Nb2TaMo2 (I4/mmm)

Nb2TaMo2 was built from Nb2WMo2 (I4/mmm; itself made from Mo by substitution) by replacing W by Ta.

How was it computed?
Structure relaxed by r2SCAN in our DFT code. Relaxed separately: PBEsol (our DFT code).

Computing times, on virtual CPUs of a shared AMD EPYC server
Method | k-points | One run
r2SCAN (our DFT code) | 11×11×11 | 88 s on 1 CPU
PBEsol (our DFT code) | 11×11×11 | 52 s on 1 CPU
OFR2 (VASP) | 11×11×11 | not given
LAK (VASP) | 11×11×11 | not given
HSE06 (our DFT code) | 9×9×9 | 50 s on 8 CPUs
HSE03 (our DFT code) | 9×9×9 | 60 s on 8 CPUs
One run is the wall time to compute the 5-atom cell from scratch, at fixed geometry with those k-points, plus any analysis of its bands, orbitals and charges, which differs between methods.

The plasma energy is the unscreened one, from the bands' slopes on the Fermi surface, which was sampled on a fine grid of its own, and not on the k-mesh. It is not the plasmon's energy, which is shifted by transitions between bands. Among metals that have been measured, Drude fits to optical data mostly come within 10% of such values for simple and noble metals. They are up to about 40% lower for transition metals and their compounds, and lower still for strongly correlated ones. The mean over directions is a root mean square. Spin-orbit coupling can matter with Ta: in tests on metals with 5d elements, it lowered the plasma energy by 5% typically and 17% at most. The resistivity is only the part that phonons cause in a perfect, ordered crystal, by the Boltzmann equation with harmonic phonons and no thermal expansion. In tests, half of 74 compounds measured 1.1 to 2 times r2SCAN's value, or 1.2 to 2.1 times PBEsol's, in part from their defects. A quarter measured more, carbides often several times as much, and a few about a third less than was computed. Spin-orbit coupling is left out, and can matter with Ta: in tests with Ta, W, Re, Ir and Pt, leaving it out put the resistivity 4 to 36% low. The mean over directions is the inverse of the mean conductivity, and is near a polycrystal's value.

Where are the atoms?
{"space_group": "I4/mmm (No. 139)", "abc_angstrom": [3.218, 3.218, 16.382], "angles": [90, 90, 90], "sites": [["Nb", "4e", 0, 0, 0.1043], ["Mo", "4e", 0, 0, 0.297], ["Ta", "2b", 0, 0, 0.5]]}

What is known of its stability?
At 0 K, r2SCAN finds no imaginary vibration in a supercell of 320 atoms.

What does the calculation predict?
Property | r2SCAN | PBEsol
Formation energy (eV/atom) | −0.073 | −0.074
Volume per atom (Å³) | 16.96 | 16.56
Resistivity from phonons at 300 K (mean over directions), in μΩ cm | 8.4 | 7.3
Drude plasma energy (mean over directions), in eV | 7.56 | 7.79

It has no band gap in r2SCAN, and the states at the Fermi level are mainly Nb d and Mo d. It has none in HSE06 or HSE03 either.